Relaxed structures: RhPtO4

A uniaxial stress strained RhPtO4 along [010]. Positive strain is tensile. Indices refer to the conventional cell of the ordered crystal (Cmmm). On the tetragonal axes of the simpler crystal in which Rh and Pt aren't told apart, [010] is of the type <110>. The atoms and the rest of the lattice relaxed, so that the only stress is the imposed one.

RhPtO4 (Cmmm), -1.5% uniaxial strain along [010], relaxed in PBEsol (VASP):
{"group": "Cmmm", "cell": {"a": 6.281, "b": 6.338, "c": 3.145}, "sites": [["O", "4g", 0.1923, 0.5, 0], ["O", "4j", 0, 0.1896, 0.5], ["Pt", "2c", 0, 0.5, 0.5], ["Rh", "2a", 0, 0, 0]]}

RhPtO4 (Cmmm), -0.75% uniaxial strain along [010], relaxed in PBEsol (VASP):
{"group": "Cmmm", "cell": {"a": 6.329, "b": 6.338, "c": 3.137}, "sites": [["O", "4g", 0.1928, 0.5, 0], ["O", "4j", 0, 0.1899, 0.5], ["Pt", "2c", 0, 0.5, 0.5], ["Rh", "2a", 0, 0, 0]]}

RhPtO4 (Cmmm), +0.75% uniaxial strain along [010], relaxed in PBEsol (VASP):
{"group": "Cmmm", "cell": {"a": 6.338, "b": 6.424, "c": 3.12}, "sites": [["O", "4h", 0.1903, 0, 0.5], ["O", "4i", 0, 0.3063, 0], ["Pt", "2c", 0, 0.5, 0.5], ["Rh", "2a", 0, 0, 0]]}

RhPtO4 (Cmmm), +1.5% uniaxial strain along [010], relaxed in PBEsol (VASP):
{"group": "Cmmm", "cell": {"a": 6.338, "b": 6.472, "c": 3.113}, "sites": [["O", "4h", 0.1905, 0, 0.5], ["O", "4i", 0, 0.306, 0], ["Pt", "2c", 0, 0.5, 0.5], ["Rh", "2a", 0, 0, 0]]}

RhPtO4 (Cmmm), +1.5% uniaxial strain along [010], other dimensions held, relaxed in PBEsol (VASP):
{"group": "Cmmm", "cell": {"a": 6.34, "b": 6.472, "c": 3.128}, "sites": [["O", "4h", 0.1902, 0, 0.5], ["O", "4i", 0, 0.3064, 0], ["Pt", "2c", 0, 0.5, 0.5], ["Rh", "2a", 0, 0, 0]]}
